Computed properties of ZnMn2GeO6 (R3)

This crystal was built from MgMn2SnO6 (R3) by replacing Sn by Ge, then replacing Mg by Zn.

We optimised the atoms and lattice with plane-wave r2SCAN in VASP, keeping the symmetry. For comparison we relaxed it with PBEsol (VASP) and the machine-learned potential PET-OMat-S.

Computing times, on virtual CPUs of a shared Intel Xeon server
Method | k-points | One run
r2SCAN (VASP) | 8×8×8 | 7.3 min on 16 CPUs
PBEsol (VASP) | 8×8×8 | 2.8 min on 8 CPUs
PET-OMat-S | n/a | under 1 s on 1 CPU
One run is the wall time to compute the 10-atom cell from scratch, at fixed geometry with those k-points, plus any analysis of its bands, orbitals and charges, which differs between methods.

The formation energy's elemental references include antiferromagnetic fcc Mn. Bulk ZnMn2GeO6 was computed with one antiparallel order, which can lower its symmetry. At its relaxed geometry under PBEsol, the parallel order ends about 110 meV per magnetic atom higher, and no other order was tried.

Trigonal, R3 (No. 146, hexagonal axes), with a = 4.987 Å, c = 13.984 Å
O 9b (0.0322, 0.3186, 0.1172), 9b (0.3071, 0.3492, 0.2689)
Zn 3a (0, 0, 0.9914)
Mn 3a (0, 0, 0.2012), 3a (0, 0, 0.7217)
Ge 3a (0, 0, 0.5161)

At 0 K, PET-OMat-S finds no imaginary vibration in a supercell of 80 atoms.

Property | r2SCAN | PBEsol | PET-OMat-S
Band gap (eV) | 0.96 | 0.14 | n/a
Formation energy (eV/atom) | −1.936 | −1.677 | n/a
Spin moment per atom (μB) | 0.20 | 0.20 | n/a
Volume per atom (Å³) | 10.04 | 9.86 | 10.61
Bulk modulus (GPa) | n/a | n/a | 140
Harmonic-mean electron mass (m_e) | 1.378 | n/a | n/a

In r2SCAN the valence edge is mainly Mn d and O p; the conduction edge is mainly Mn d. PBEsol+DMFT in the program w2dynamics has no result, as it moved more charge than its fixed density allows.